Relaxed structures: RhIn

Biaxial strain was applied to RhIn in the (110) plane. Positive strain is tensile. The atoms and the rest of the lattice relaxed, so that the only stress is the imposed one.

RhIn (Pm-3m), relaxed in AM05 (Quantum ESPRESSO):
{"group": "Pm-3m", "cell": {"a": 3.182}, "sites": [["In", "1b", 0.5, 0.5, 0.5], ["Rh", "1a", 0, 0, 0]]}

RhIn (Pm-3m), -0.5% biaxial strain in the (110) plane, relaxed in r2SCAN (VASP):
{"group": "Cmmm", "cell": {"a": 4.516, "b": 4.564, "c": 3.193}, "sites": [["In", "2c", 0, 0.5, 0.5], ["Rh", "2a", 0, 0, 0]]}

RhIn (Pm-3m), -0.5% biaxial strain in the (110) plane, relaxed in PBEsol (VASP):
{"group": "Cmmm", "cell": {"a": 4.489, "b": 4.536, "c": 3.174}, "sites": [["In", "2c", 0, 0.5, 0.5], ["Rh", "2a", 0, 0, 0]]}

RhIn (Pm-3m), -0.5% biaxial strain in the (110) plane, relaxed in OFR2 (VASP):
{"group": "Cmmm", "cell": {"a": 4.491, "b": 4.54, "c": 3.176}, "sites": [["In", "2c", 0, 0.5, 0.5], ["Rh", "2a", 0, 0, 0]]}

RhIn (Pm-3m), -0.5% biaxial strain in the (110) plane, relaxed in r2SCAN+rVV10 (VASP):
{"group": "Cmmm", "cell": {"a": 4.504, "b": 4.552, "c": 3.185}, "sites": [["In", "2c", 0, 0.5, 0.5], ["Rh", "2a", 0, 0, 0]]}

RhIn (Pm-3m), +0.5% biaxial strain in the (110) plane, relaxed in r2SCAN (VASP):
{"group": "Cmmm", "cell": {"a": 4.513, "b": 4.561, "c": 3.225}, "sites": [["In", "2c", 0, 0.5, 0.5], ["Rh", "2a", 0, 0, 0]]}

RhIn (Pm-3m), +0.5% biaxial strain in the (110) plane, relaxed in PBEsol (VASP):
{"group": "Cmmm", "cell": {"a": 4.487, "b": 4.534, "c": 3.206}, "sites": [["In", "2c", 0, 0.5, 0.5], ["Rh", "2a", 0, 0, 0]]}

RhIn (Pm-3m), +0.5% biaxial strain in the (110) plane, relaxed in OFR2 (VASP):
{"group": "Cmmm", "cell": {"a": 4.488, "b": 4.536, "c": 3.208}, "sites": [["In", "2c", 0, 0.5, 0.5], ["Rh", "2a", 0, 0, 0]]}

RhIn (Pm-3m), +0.5% biaxial strain in the (110) plane, relaxed in r2SCAN+rVV10 (VASP):
{"group": "Cmmm", "cell": {"a": 4.501, "b": 4.549, "c": 3.217}, "sites": [["In", "2c", 0, 0.5, 0.5], ["Rh", "2a", 0, 0, 0]]}

RhIn (Pm-3m), +1% biaxial strain in the (110) plane, relaxed in r2SCAN (VASP):
{"group": "Cmmm", "cell": {"a": 4.487, "b": 4.584, "c": 3.241}, "sites": [["In", "2c", 0, 0.5, 0.5], ["Rh", "2a", 0, 0, 0]]}

RhIn (Pm-3m), +1% biaxial strain in the (110) plane, relaxed in PBEsol (VASP):
{"group": "Cmmm", "cell": {"a": 4.462, "b": 4.557, "c": 3.222}, "sites": [["In", "2c", 0, 0.5, 0.5], ["Rh", "2a", 0, 0, 0]]}

RhIn (Pm-3m), +1% biaxial strain in the (110) plane, relaxed in AM05 (Quantum ESPRESSO):
{"group": "Cmmm", "cell": {"a": 4.452, "b": 4.545, "c": 3.214}, "sites": [["In", "2c", 0, 0.5, 0.5], ["Rh", "2a", 0, 0, 0]]}

RhIn (Pm-3m), +1% biaxial strain in the (110) plane, relaxed in OFR2 (VASP):
{"group": "Cmmm", "cell": {"a": 4.463, "b": 4.559, "c": 3.224}, "sites": [["In", "2c", 0, 0.5, 0.5], ["Rh", "2a", 0, 0, 0]]}

RhIn (Pm-3m), +1% biaxial strain in the (110) plane, relaxed in r2SCAN+rVV10 (VASP):
{"group": "Cmmm", "cell": {"a": 4.476, "b": 4.572, "c": 3.233}, "sites": [["In", "2c", 0, 0.5, 0.5], ["Rh", "2a", 0, 0, 0]]}

RhIn (Pm-3m), +1% biaxial strain in the (110) plane, other dimensions held, relaxed in r2SCAN (VASP):
{"group": "Cmmm", "cell": {"a": 4.539, "b": 4.584, "c": 3.241}, "sites": [["In", "2c", 0, 0.5, 0.5], ["Rh", "2a", 0, 0, 0]]}

RhIn (Pm-3m), +1% biaxial strain in the (110) plane, other dimensions held, relaxed in PBEsol (VASP):
{"group": "Cmmm", "cell": {"a": 4.511, "b": 4.557, "c": 3.222}, "sites": [["In", "2c", 0, 0.5, 0.5], ["Rh", "2a", 0, 0, 0]]}

RhIn (Pm-3m), +1% biaxial strain in the (110) plane, other dimensions held, relaxed in OFR2 (VASP):
{"group": "Cmmm", "cell": {"a": 4.514, "b": 4.559, "c": 3.224}, "sites": [["In", "2c", 0, 0.5, 0.5], ["Rh", "2a", 0, 0, 0]]}

RhIn (Pm-3m), +1% biaxial strain in the (110) plane, other dimensions held, relaxed in r2SCAN+rVV10 (VASP):
{"group": "Cmmm", "cell": {"a": 4.527, "b": 4.572, "c": 3.233}, "sites": [["In", "2c", 0, 0.5, 0.5], ["Rh", "2a", 0, 0, 0]]}
